Relaxed structures: CdHgSe2

In CdHgSe2, a fraction x of the Se atoms was replaced by S. Every composition used one cell of 8 atoms with 4 of these sites, and the atoms and the lattice relaxed.

CdHgSe2 (I-42d), relaxed in HISS (our DFT code):
{"group": "I-42d", "cell": {"a": 6.117, "c": 12.254}, "sites": [["Cd", "4b", 0, 0, 0.5], ["Hg", "4a", 0, 0, 0], ["Se", "8d", 0.2485, 0.75, 0.625]]}

CdHgSe2 (I-42d), relaxed in WC (SIESTA):
{"group": "I-42d", "cell": {"a": 6.118, "c": 12.344}, "sites": [["Cd", "4b", 0, 0, 0.5], ["Hg", "4a", 0, 0, 0], ["Se", "8d", 0.2471, 0.75, 0.625]]}

Cd2Hg2Se3S (C2), relaxed in PBEsol (our DFT code):
{"group": "C2", "cell": {"a": 13.52, "b": 6.038, "c": 6.04, "beta": 116.53}, "sites": [["Cd", "4c", 0.1213, 0.6327, 0.8636], ["Hg", "4c", 0.1225, 0.1174, 0.3798], ["S", "2b", 0, 0.8727, 0.5], ["Se", "2a", 0, 0.3772, 0], ["Se", "4c", 0.25, 0.375, 0.7537]]}

Cd2Hg2Se3S (C2), relaxed in vdW-DF3-opt2 (Quantum ESPRESSO):
{"group": "C2", "cell": {"a": 13.674, "b": 6.106, "c": 6.109, "beta": 116.53}, "sites": [["Cd", "4c", 0.1212, 0.6174, 0.8789], ["Hg", "4c", 0.1228, 0.1324, 0.3659], ["S", "2a", 0, 0.3782, 0], ["Se", "2b", 0, 0.872, 0.5], ["Se", "4c", 0.25, 0.8751, 0.2451]]}

Cd2Hg2Se3S (C2), relaxed in HSE06 (our DFT code):
{"group": "C2", "cell": {"a": 13.638, "b": 6.092, "c": 6.094, "beta": 116.53}, "sites": [["Cd", "4c", 0.1215, 0.6324, 0.8637], ["Hg", "4c", 0.1228, 0.1179, 0.3792], ["S", "2b", 0, 0.8735, 0.5], ["Se", "2a", 0, 0.3765, 0], ["Se", "4c", 0.25, 0.3747, 0.7527]]}

CdHgSeS (Cc), relaxed in PBEsol (our DFT code):
{"group": "Cc", "cell": {"a": 8.453, "b": 8.453, "c": 7.321, "beta": 125.25}, "sites": [["Cd", "4a", 0.3826, 0.1171, 0.9999], ["Hg", "4a", 0.3675, 0.368, 0.5001], ["S", "4a", 0.4984, 0.1235, 0.7499], ["Se", "4a", 0.0015, 0.1267, 0.7501]]}

CdHgSeS (Cc), relaxed in vdW-DF3-opt2 (Quantum ESPRESSO):
{"group": "Cc", "cell": {"a": 8.548, "b": 8.547, "c": 7.402, "beta": 125.24}, "sites": [["Cd", "4a", 0.3825, 0.117, 0.9998], ["Hg", "4a", 0.3677, 0.3685, 0.5002], ["S", "4a", 0.4979, 0.1231, 0.7498], ["Se", "4a", 0.002, 0.1273, 0.7501]]}

CdHgSeS (Cc), relaxed in HSE06 (our DFT code):
{"group": "Cc", "cell": {"a": 8.528, "b": 8.527, "c": 7.387, "beta": 125.25}, "sites": [["Cd", "4a", 0.3676, 0.1329, 0.9999], ["Hg", "4a", 0.3821, 0.3813, 0.5001], ["S", "4a", 0.0012, 0.1259, 0.7499], ["Se", "4a", 0.4991, 0.1236, 0.7501]]}

CdHgSeS (Cc), relaxed in HISS (our DFT code):
{"group": "Cc", "cell": {"a": 8.471, "b": 8.471, "c": 7.339, "beta": 125.24}, "sites": [["Cd", "4a", 0.3676, 0.1328, 0.9999], ["Hg", "4a", 0.3822, 0.3816, 0.5001], ["S", "4a", 0.001, 0.1257, 0.7499], ["Se", "4a", 0.4993, 0.1239, 0.7501]]}

CdHgSeS (Cc), relaxed in WC (SIESTA):
{"group": "Cc", "cell": {"a": 8.472, "b": 8.472, "c": 7.364, "beta": 125.11}, "sites": [["Cd", "4a", 0.3669, 0.1321, 0.0001], ["Hg", "4a", 0.3828, 0.3845, 0.4998], ["S", "4a", 0.0019, 0.1278, 0.7502], ["Se", "4a", 0.4984, 0.1245, 0.7499]]}

Cd2Hg2SeS3 (C2), relaxed in PBEsol (our DFT code):
{"group": "C2", "cell": {"a": 13.229, "b": 5.91, "c": 5.908, "beta": 116.49}, "sites": [["Cd", "4c", 0.1287, 0.3674, 0.3867], ["Hg", "4c", 0.1275, 0.8826, 0.8708], ["S", "2b", 0, 0.1286, 0.5], ["S", "4c", 0.25, 0.6252, 0.7474], ["Se", "2a", 0, 0.6209, 0]]}

Cd2Hg2SeS3 (C2), relaxed in vdW-DF3-opt2 (Quantum ESPRESSO):
{"group": "C2", "cell": {"a": 13.378, "b": 5.978, "c": 5.975, "beta": 116.48}, "sites": [["Cd", "4c", 0.1288, 0.3675, 0.387], ["Hg", "4c", 0.1272, 0.8825, 0.8712], ["S", "2b", 0, 0.1297, 0.5], ["S", "4c", 0.2499, 0.6254, 0.7464], ["Se", "2a", 0, 0.6195, 0]]}

CdHgS2 (I-42d), relaxed in HISS (our DFT code):
{"group": "I-42d", "cell": {"a": 5.862, "c": 11.748}, "sites": [["Cd", "4b", 0, 0, 0.5], ["Hg", "4a", 0, 0, 0], ["S", "8d", 0.248, 0.75, 0.625]]}

CdHgS2 (I-42d), relaxed in WC (SIESTA):
{"group": "I-42d", "cell": {"a": 5.862, "c": 11.794}, "sites": [["Cd", "4b", 0, 0, 0.5], ["Hg", "4a", 0, 0, 0], ["S", "8d", 0.2461, 0.75, 0.625]]}
